Relaxed structures: Na4HgP2

In Na4HgP2, one P atom in 8 was replaced by As, Se or Sn. All runs used one cell of 28 atoms, in which the atoms and the lattice relaxed.

Na4HgP2 (R-3m), relaxed in LDA (CP2K):
{"group": "R-3m", "cell": {"a": 4.881, "c": 25.035}, "sites": [["Hg", "3a", 0, 0, 0], ["Na", "6c", 0, 0, 0.2074], ["Na", "6c", 0, 0, 0.3987], ["P", "6c", 0, 0, 0.0943]]}

As substituting for P in Na4HgP2 (R-3m), 1 in 8, relaxed in r2SCAN (VASP):
{"group": "R3m", "cell": {"a": 9.959, "c": 25.634}, "sites": [["As", "3a", 0, 0, 0.595], ["Hg", "3a", 0, 0, 0.4982], ["Hg", "9b", 0.0001, 0.5, 0.5002], ["Na", "3a", 0, 0, 0.0974], ["Na", "3a", 0, 0, 0.2938], ["Na", "3a", 0, 0, 0.7094], ["Na", "3a", 0, 0, 0.9015], ["Na", "9b", 0.0003, 0.5002, 0.706], ["Na", "9b", 0.0013, 0.5006, 0.0972], ["Na", "9b", 0.0035, 0.5017, 0.902], ["Na", "9b", 0.1684, 0.3367, 0.6274], ["P", "3a", 0, 0, 0.4049], ["P", "9b", 0.0003, 0.5002, 0.5935], ["P", "9b", 0.1668, 0.3335, 0.7402]]}

As substituting for P in Na4HgP2 (R-3m), 1 in 8, relaxed in PBEsol (VASP):
{"group": "R3m", "cell": {"a": 9.968, "c": 25.487}, "sites": [["As", "3a", 0, 0, 0.4048], ["Hg", "3a", 0, 0, 0.502], ["Hg", "9b", 0.0001, 0.5, 0.4998], ["Na", "3a", 0, 0, 0.0992], ["Na", "3a", 0, 0, 0.2899], ["Na", "3a", 0, 0, 0.7076], ["Na", "3a", 0, 0, 0.9019], ["Na", "9b", 0.0045, 0.5023, 0.7067], ["Na", "9b", 0.1667, 0.3335, 0.6264], ["Na", "9b", 0.1672, 0.3345, 0.236], ["Na", "9b", 0.1681, 0.3362, 0.4311], ["P", "3a", 0, 0, 0.5955], ["P", "9b", 0.0002, 0.5001, 0.5934], ["P", "9b", 0.1668, 0.3337, 0.7396]]}

As substituting for P in Na4HgP2 (R-3m), 1 in 8, relaxed in LDA (CP2K):
{"group": "R3m", "cell": {"a": 9.778, "c": 25.112}, "sites": [["As", "3a", 0, 0, 0.9038], ["Hg", "3a", 0, 0, 0.0019], ["Hg", "9b", 0.0001, 0.5, 0.9999], ["Na", "3a", 0, 0, 0.2085], ["Na", "3a", 0, 0, 0.3987], ["Na", "3a", 0, 0, 0.6017], ["Na", "3a", 0, 0, 0.7903], ["Na", "9b", 0.0026, 0.5013, 0.207], ["Na", "9b", 0.1667, 0.3334, 0.1262], ["Na", "9b", 0.1671, 0.3341, 0.7323], ["Na", "9b", 0.1671, 0.3342, 0.9347], ["P", "3a", 0, 0, 0.0959], ["P", "9b", 0.0002, 0.5001, 0.0939], ["P", "9b", 0.1667, 0.3335, 0.2391]]}

Se substituting for P in Na4HgP2 (R-3m), 1 in 8, relaxed in r2SCAN (VASP):
{"group": "R3m", "cell": {"a": 9.884, "c": 25.722}, "sites": [["Hg", "3a", 0, 0, 0.5034], ["Hg", "9b", 0.1675, 0.335, 0.8334], ["Na", "3a", 0, 0, 0.1015], ["Na", "3a", 0, 0, 0.2882], ["Na", "3a", 0, 0, 0.7067], ["Na", "3a", 0, 0, 0.8995], ["Na", "9b", 0.0007, 0.5004, 0.9014], ["Na", "9b", 0.0098, 0.5049, 0.7042], ["Na", "9b", 0.168, 0.3361, 0.6266], ["Na", "9b", 0.1705, 0.3409, 0.4352], ["P", "3a", 0, 0, 0.5948], ["P", "9b", 0.1667, 0.3333, 0.9268], ["P", "9b", 0.1667, 0.3334, 0.7397], ["Se", "3a", 0, 0, 0.4039]]}

Se substituting for P in Na4HgP2 (R-3m), 1 in 8, relaxed in PBEsol (VASP):
{"group": "R3m", "cell": {"a": 9.892, "c": 25.571}, "sites": [["Hg", "3a", 0, 0, 0.0031], ["Hg", "9b", 0.1669, 0.3339, 0.3335], ["Na", "3a", 0, 0, 0.2078], ["Na", "3a", 0, 0, 0.3997], ["Na", "3a", 0, 0, 0.6031], ["Na", "3a", 0, 0, 0.7872], ["Na", "9b", 0.0007, 0.5004, 0.4006], ["Na", "9b", 0.0114, 0.5057, 0.2052], ["Na", "9b", 0.1675, 0.335, 0.1258], ["Na", "9b", 0.1701, 0.3403, 0.935], ["P", "3a", 0, 0, 0.0949], ["P", "9b", 0, 0.5, 0.0938], ["P", "9b", 0.1667, 0.3334, 0.2397], ["Se", "3a", 0, 0, 0.9037]]}

Se substituting for P in Na4HgP2 (R-3m), 1 in 8, relaxed in LDA (CP2K):
{"group": "R3m", "cell": {"a": 9.705, "c": 25.219}, "sites": [["Hg", "3a", 0, 0, 0.0028], ["Hg", "9b", 0.1671, 0.3342, 0.3334], ["Na", "3a", 0, 0, 0.2084], ["Na", "3a", 0, 0, 0.396], ["Na", "3a", 0, 0, 0.6066], ["Na", "3a", 0, 0, 0.7872], ["Na", "9b", 0.0017, 0.5008, 0.3972], ["Na", "9b", 0.0112, 0.5056, 0.2055], ["Na", "9b", 0.1676, 0.3352, 0.1252], ["Na", "9b", 0.1702, 0.3404, 0.939], ["P", "3a", 0, 0, 0.0951], ["P", "9b", 0.0001, 0.5001, 0.0941], ["P", "9b", 0.0002, 0.5001, 0.9058], ["Se", "3a", 0, 0, 0.9029]]}

Sn substituting for P in Na4HgP2 (R-3m), 1 in 8, spin-polarized, relaxed in r2SCAN (VASP):
{"group": "R3m", "cell": {"a": 10.024, "c": 25.966}, "sites": [["Hg", "3a", 0, 0, 0.0058], ["Hg", "9b", 0.1667, 0.3335, 0.3328], ["Na", "3a", 0, 0, 0.2069], ["Na", "3a", 0, 0, 0.4022], ["Na", "3a", 0, 0, 0.6026], ["Na", "3a", 0, 0, 0.7847], ["Na", "9b", 0.0029, 0.5014, 0.7942], ["Na", "9b", 0.0176, 0.5088, 0.2033], ["Na", "9b", 0.1693, 0.3385, 0.7354], ["Na", "9b", 0.1737, 0.3475, 0.9342], ["P", "3a", 0, 0, 0.0989], ["P", "9b", 0.0012, 0.5006, 0.0915], ["P", "9b", 0.1675, 0.3351, 0.2404], ["Sn", "3a", 0, 0, 0.9036]]}

Sn substituting for P in Na4HgP2 (R-3m), 1 in 8, spin-polarized, relaxed in PBEsol (VASP):
{"group": "R3m", "cell": {"a": 10.024, "c": 25.815}, "sites": [["Hg", "3a", 0, 0, 0.5052], ["Hg", "9b", 0.1667, 0.3334, 0.8329], ["Na", "3a", 0, 0, 0.1033], ["Na", "3a", 0, 0, 0.2839], ["Na", "3a", 0, 0, 0.7073], ["Na", "3a", 0, 0, 0.9015], ["Na", "9b", 0.0027, 0.5014, 0.2932], ["Na", "9b", 0.0175, 0.5088, 0.7043], ["Na", "9b", 0.1692, 0.3384, 0.2353], ["Na", "9b", 0.1729, 0.3458, 0.4346], ["P", "3a", 0, 0, 0.5986], ["P", "9b", 0.0011, 0.5006, 0.5919], ["P", "9b", 0.1674, 0.3348, 0.7403], ["Sn", "3a", 0, 0, 0.4027]]}

Sn substituting for P in Na4HgP2 (R-3m), 1 in 8, spin-polarized, relaxed in LDA (CP2K):
{"group": "R3m", "cell": {"a": 9.827, "c": 25.443}, "sites": [["Hg", "3a", 0, 0, 0.4947], ["Hg", "9b", 0, 0.5, 0.5005], ["Na", "3a", 0, 0, 0.1015], ["Na", "3a", 0, 0, 0.292], ["Na", "3a", 0, 0, 0.7157], ["Na", "3a", 0, 0, 0.8931], ["Na", "9b", 0.0063, 0.5032, 0.1028], ["Na", "9b", 0.0124, 0.5062, 0.8944], ["Na", "9b", 0.1682, 0.3364, 0.0405], ["Na", "9b", 0.1754, 0.3508, 0.6287], ["P", "3a", 0, 0, 0.4008], ["P", "9b", 0.0012, 0.5006, 0.5936], ["P", "9b", 0.1672, 0.3344, 0.7412], ["Sn", "3a", 0, 0, 0.5971]]}
